AlNb3 (Immm)

AlNb3 was derived from TiW3 (Immm; itself a constructed crystal) by replacing Ti by Al, then replacing W by Nb.

We optimised the atoms and lattice with plane-wave r2SCAN in VASP, keeping the symmetry. We then ran RPA@r2SCAN (VASP) on the result. For comparison we relaxed it with PBEsol (GPAW).

Computing times, on virtual CPUs of a shared AMD EPYC server
Method | k-points | One run
r2SCAN (VASP) | 13×13×13 | not given
PBEsol (GPAW) | 13×13×13 | 1.8 min on 6 CPUs
LAK (VASP) | 13×13×13 | not given
MS1 (VASP) | 13×13×13 | not given
RPA@r2SCAN (VASP) | n/a | not given
PBEsol+DMFT (w2dynamics) | 10×10×10 | not given
One run is the wall time to compute the 4-atom cell from scratch, at fixed geometry with those k-points, plus any analysis of its bands, orbitals and charges, which differs between methods. The RPA's time for a cell covers about twenty starts of its program, on the primitive cell and several k-meshes, which count as one run. DMFT's k-points and times are for primitive cells, which can have fewer atoms, and one run covers its bands and all the iterations of its loop.

The RPA's numerical error is about 5 meV per atom in a crystal with a clear gap and 15 in one without, or at times three times that, so it doesn't resolve smaller differences. The Fermi velocity is from interpolated bands, which at times puts it 10 to 20% too low. The density of states is a broadened average over interpolated bands, and can be 20% or more from the value at the Fermi level itself.

data_AlNb3
_symmetry_space_group_name_H-M 'Immm'
_symmetry_Int_Tables_number 71
_cell_length_a 3.525
_cell_length_b 4.543
_cell_length_c 8.787
_cell_angle_alpha 90
_cell_angle_beta 90
_cell_angle_gamma 90
loop_
_atom_site_label
_atom_site_fract_x
_atom_site_fract_y
_atom_site_fract_z
Al1 0 0 0
Nb1 0 0 0.5
Nb2 0 0.5 0.2411

Formation energy (eV/atom): r2SCAN gives −0.148, PBEsol gives −0.100, RPA@r2SCAN gives −0.125
Volume per atom (Å³): r2SCAN gives 17.59, PBEsol gives 17.16
Density of states at E_F (states/eV per atom): r2SCAN gives 0.91, PBEsol gives 1.00
Mean Fermi velocity (10⁵ m/s): r2SCAN gives 3.5, PBEsol gives 3.3

It has no band gap in r2SCAN, and the states at the Fermi level are mainly Nb d. Dynamical mean-field theory (PBEsol+DMFT in w2dynamics; U = 3 eV and J = 0.48 eV on Nb d) describes the paramagnet at 600 K. Such results depend on U and J. The paramagnet is a Fermi liquid. It has a mass enhancement of 1.1 and no large unscreened d moment.

A sample of this composition has been made, with a cell that fits Pm-3n (quoted by Flükiger, 1987).

At 0 K, the machine-learned potential MACE-MPA-0 finds no imaginary vibration in a supercell of 32 atoms.